Relaxed structures: Ni2GeSi

In Ni2GeSi, every Ge atom was replaced by V, Hf or Pt. Each began in the structure of Ni2GeSi, and the atoms and the lattice relaxed within its symmetry.

Ni2VSi (Pmc21), unstable to distortion according to a learned potential, relaxed in PBEsol (VASP):
{"group": "Pmc2_1", "cell": {"a": 3.86, "b": 5.31, "c": 4.476}, "sites": [["Ni", "2a", 0, 0.1002, 0.4932], ["Ni", "2b", 0.5, 0.3882, 0.4364], ["Si", "2a", 0, 0.4167, 0.1433], ["V", "2b", 0.5, 0.1403, 0.9271]]}

Ni2HfSi (Pmma), relaxed in PBEsol (VASP):
{"group": "Pmma", "cell": {"a": 4.659, "b": 3.771, "c": 6.03}, "sites": [["Hf", "2f", 0.25, 0.5, 0.8335], ["Ni", "2e", 0.25, 0, 0.1274], ["Ni", "2f", 0.25, 0.5, 0.3938], ["Si", "2c", 0, 0, 0.5]]}

Ni2PtSi (Pmma), unstable to distortion according to a learned potential, relaxed in PBEsol (VASP) (doubtful: the cell's symmetry or starting geometry may have kept it from a lower structure):
{"group": "Pmma", "cell": {"a": 3.736, "b": 3.522, "c": 7.19}, "sites": [["Ni", "2e", 0.25, 0, 0.1382], ["Ni", "2f", 0.25, 0.5, 0.394], ["Pt", "2f", 0.25, 0.5, 0.862], ["Si", "2e", 0.25, 0, 0.6336]]}

Ni2PtSi (Pmc21), held on the lattice of Ni2GeSi, relaxed in r2SCAN (VASP) (doubtful: a control may not isolate what it is meant to, or may not be quite as described):
{"group": "Pmc2_1", "cell": {"a": 3.374, "b": 5.704, "c": 5.235}, "sites": [["Ni", "2a", 0, 0.2703, 0.6296], ["Ni", "2b", 0.5, 0.4469, 0.3409], ["Pt", "2b", 0.5, 0.0532, 0.9579], ["Si", "2a", 0, 0.3266, 0.0716]]}

Ni2PtSi (Pmc21), held on the lattice of Ni2GeSi, relaxed in PBEsol (VASP) (doubtful: a control may not isolate what it is meant to, or may not be quite as described):
{"group": "Pmc2_1", "cell": {"a": 3.377, "b": 5.65, "c": 5.23}, "sites": [["Ni", "2a", 0, 0.2757, 0.6113], ["Ni", "2b", 0.5, 0.485, 0.3548], ["Pt", "2b", 0.5, 0.0393, 0.9218], ["Si", "2a", 0, 0.2958, 0.1122]]}
